SrRhSi (P4/nmm)

SrRhSi was modelled from CaRhSi (P4/nmm) by replacing Ca by Sr.

PBEsol: plane-wave DFT (our DFT code), gave the structure
HSE06: hybrid DFT (our DFT code), relaxed for itself
SevenNet-0: machine-learned potential, relaxed for itself
r2SCAN: meta-GGA DFT (our DFT code), relaxed for itself

Computing times, on virtual CPUs of a shared AMD EPYC server
Method | k-points | One run
PBEsol (our DFT code) | 10×10×6 | 37 s on 1 CPU
r2SCAN (our DFT code) | 10×10×6 | 41 s on 1 CPU
r2SCAN+SOC (VASP) | 10×10×6 | not given
HSE06 (our DFT code) | 8×8×5 | 50 s on 6 CPUs
SevenNet-0 | n/a | under 1 s on 1 CPU
PBEsol+DMFT (w2dynamics) | 8×8×4 | not given
One run is the wall time to compute the 6-atom cell from scratch, at fixed geometry with those k-points, plus any analysis of its bands, orbitals and charges, which differs between methods. DMFT's k-points and times are for primitive cells, which can have fewer atoms, and one run covers its bands and all the iterations of its loop.

The cell's proportions changed by 24% as it relaxed. HSE06 tends to make a metal's bands too wide and its moments too large, so a GGA is often nearer to measurement. The density of states is a broadened average over interpolated bands, and can be 20% or more from the value at the Fermi level itself.

The crystal is tetragonal (P4/nmm). Its primitive cell in POSCAR format:
SrRhSi
1.0
4.0585 0 0
0 4.0585 0
0 0 8.5362
Si Sr Rh
2 2 2
Direct
0.5 0 0.856
0 0.5 0.144
0.5 0 0.3106
0 0.5 0.6894
0 0 0
0.5 0.5 0

Property | PBEsol | HSE06 | SevenNet-0 | r2SCAN
Formation energy (eV/atom) | −0.808 | −0.907 | −0.806 | −0.850
Volume per atom (Å³) | 23.43 | 24.42 | 22.80 | 24.71
Bulk modulus (GPa) | 39 | 42 | 40 | 41
Density of states at E_F (states/eV per atom) | 0.51 | 0.40 | n/a | 0.47
Shear modulus (GPa) | 33 | 34 | 20 | 32
Debye temperature from elasticity (K) | 288 | 298 | 230 | 288
Highest phonon at Γ (cm⁻¹) | 356 | 367 | 303 | 358

It has no band gap in PBEsol. It has none in HSE06 either. Dynamical mean-field theory (PBEsol+DMFT in w2dynamics; U = 4.5 eV and J = 0.67 eV on Rh d) describes the paramagnet at 600 K. Such results depend on U and J. The paramagnet is a Fermi liquid. It has a mass enhancement of 1.0 and no large unscreened d moment.

At 0 K, PBEsol finds no imaginary vibration at the zone centre.